Relaxed structures: GaAlAs2

Biaxial strain was applied to GaAlAs2 in the (100) plane. Positive strain is tensile. Indices refer to the conventional cell of the ordered crystal (Cm). On the hexagonal axes of the simpler crystal in which Al and Ga aren't told apart, (100) is of the type {0001}. The atoms and the rest of the lattice relaxed, so that the only stress is the imposed one.

GaAlAs2 (Cm), -1.6% biaxial strain in the (100) plane, relaxed in PBEsol (GPAW):
{"group": "Cm", "cell": {"a": 14.952, "b": 3.951, "c": 6.828, "beta": 117.16}, "sites": [["Al", "2a", 0.2488, 0.5, 0.4167], ["Al", "2a", 0.4994, 0, 0.8324], ["As", "2a", 0.0639, 0, 0.7313], ["As", "2a", 0.0639, 0.5, 0.2301], ["As", "2a", 0.3135, 0.5, 0.1479], ["As", "2a", 0.3143, 0, 0.646], ["Ga", "2a", 0.2494, 0, 0.9154], ["Ga", "2a", 0.4988, 0.5, 0.3323]]}

GaAlAs2 (Cm), -0.8% biaxial strain in the (100) plane, relaxed in PBEsol (GPAW):
{"group": "Cm", "cell": {"a": 14.931, "b": 3.983, "c": 6.884, "beta": 117.44}, "sites": [["Al", "2a", 0.2494, 0.5, 0.4172], ["Al", "2a", 0.4999, 0, 0.833], ["As", "2a", 0.0633, 0, 0.7307], ["As", "2a", 0.0635, 0.5, 0.2298], ["As", "2a", 0.313, 0.5, 0.1473], ["As", "2a", 0.3138, 0, 0.6457], ["Ga", "2a", 0.2498, 0, 0.9158], ["Ga", "2a", 0.4993, 0.5, 0.3326]]}

GaAlAs2 (Cm), +0.8% biaxial strain in the (100) plane, relaxed in PBEsol (GPAW):
{"group": "Cm", "cell": {"a": 14.897, "b": 4.047, "c": 6.995, "beta": 117.99}, "sites": [["Al", "2a", 0.0008, 0.5, 0.8341], ["Al", "2a", 0.2505, 0.5, 0.4182], ["As", "2a", 0.0622, 0, 0.7295], ["As", "2a", 0.0628, 0.5, 0.2293], ["As", "2a", 0.3121, 0.5, 0.1461], ["As", "2a", 0.3129, 0, 0.6451], ["Ga", "2a", 0.0001, 0, 0.3333], ["Ga", "2a", 0.2504, 0, 0.9164]]}

GaAlAs2 (Cm), +1.6% biaxial strain in the (100) plane, relaxed in PBEsol (GPAW):
{"group": "Cm", "cell": {"a": 14.882, "b": 4.079, "c": 7.05, "beta": 118.26}, "sites": [["Al", "2a", 0.0012, 0.5, 0.8347], ["Al", "2a", 0.251, 0.5, 0.4187], ["As", "2a", 0.0617, 0, 0.7289], ["As", "2a", 0.0625, 0.5, 0.229], ["As", "2a", 0.3117, 0.5, 0.1456], ["As", "2a", 0.3125, 0, 0.6448], ["Ga", "2a", 0.0005, 0, 0.3336], ["Ga", "2a", 0.2507, 0, 0.9167]]}

GaAlAs2 (Cm), +1.6% biaxial strain in the (100) plane, other dimensions held, relaxed in PBEsol (GPAW):
{"group": "Cm", "cell": {"a": 14.965, "b": 4.079, "c": 7.05, "beta": 118.09}, "sites": [["Al", "2a", 0.0009, 0.5, 0.8343], ["Al", "2a", 0.2507, 0.5, 0.4184], ["As", "2a", 0.062, 0, 0.7293], ["As", "2a", 0.0627, 0.5, 0.2292], ["As", "2a", 0.312, 0.5, 0.1459], ["As", "2a", 0.3128, 0, 0.645], ["Ga", "2a", 0.0003, 0, 0.3334], ["Ga", "2a", 0.2505, 0, 0.9166]]}
